Relaxed structures: YCl

Biaxial strain was applied to a sheet of YCl in its plane. Positive strain is tensile. Only the atoms relaxed in the strained cells.

A sheet of YCl, relaxed in rSCAN (GPAW):
4
Lattice="3.7572 0 0 -1.8786 3.2538 0 0 0 19.3382" pbc="T T F"
Cl 1.879 1.085 6.537
Y 0 2.169 8.248
Y 0 0 11.091
Cl 1.879 1.085 12.802

A sheet of YCl, -1.2% biaxial strain in its plane, relaxed in PBEsol (VASP):
4
Lattice="3.6144 0 0 -1.8072 3.1302 0 0 0 19.3382" pbc="T T F"
Cl 1.807 1.043 6.484
Y 0 2.087 8.253
Y 0 0 11.085
Cl 1.807 1.043 12.854

A sheet of YCl, -1.2% biaxial strain in its plane, relaxed in rSCAN (GPAW):
4
Lattice="3.7119 0 0 -1.8559 3.2146 0 0 0 19.3382" pbc="T T F"
Cl 1.856 1.072 6.508
Y 0 2.143 8.243
Y 0 0 11.095
Cl 1.856 1.072 12.83

A sheet of YCl, +1.2% biaxial strain in its plane, relaxed in PBEsol (VASP):
4
Lattice="3.7022 0 0 -1.8511 3.2062 0 0 0 19.3382" pbc="T T F"
Cl 1.851 1.069 6.533
Y 0 2.137 8.263
Y 0 0 11.075
Cl 1.851 1.069 12.805

A sheet of YCl, +1.2% biaxial strain in its plane, relaxed in rSCAN (GPAW):
4
Lattice="3.802 0 0 -1.901 3.2926 0 0 0 19.3382" pbc="T T F"
Cl 1.901 1.098 6.567
Y 0 2.195 8.252
Y 0 0 11.086
Cl 1.901 1.098 12.771

A sheet of YCl, +2.4% biaxial strain in its plane, relaxed in PBEsol (VASP):
4
Lattice="3.7461 0 0 -1.8731 3.2442 0 0 0 19.3382" pbc="T T F"
Cl 1.873 1.081 6.562
Y 0 2.163 8.268
Y 0 0 11.071
Cl 1.873 1.081 12.776

A sheet of YCl, +2.4% biaxial strain in its plane, relaxed in rSCAN (GPAW):
4
Lattice="3.8471 0 0 -1.9236 3.3317 0 0 0 19.3382" pbc="T T F"
Cl 1.924 1.111 6.599
Y 0 2.221 8.257
Y 0 0 11.082
Cl 1.924 1.111 12.739
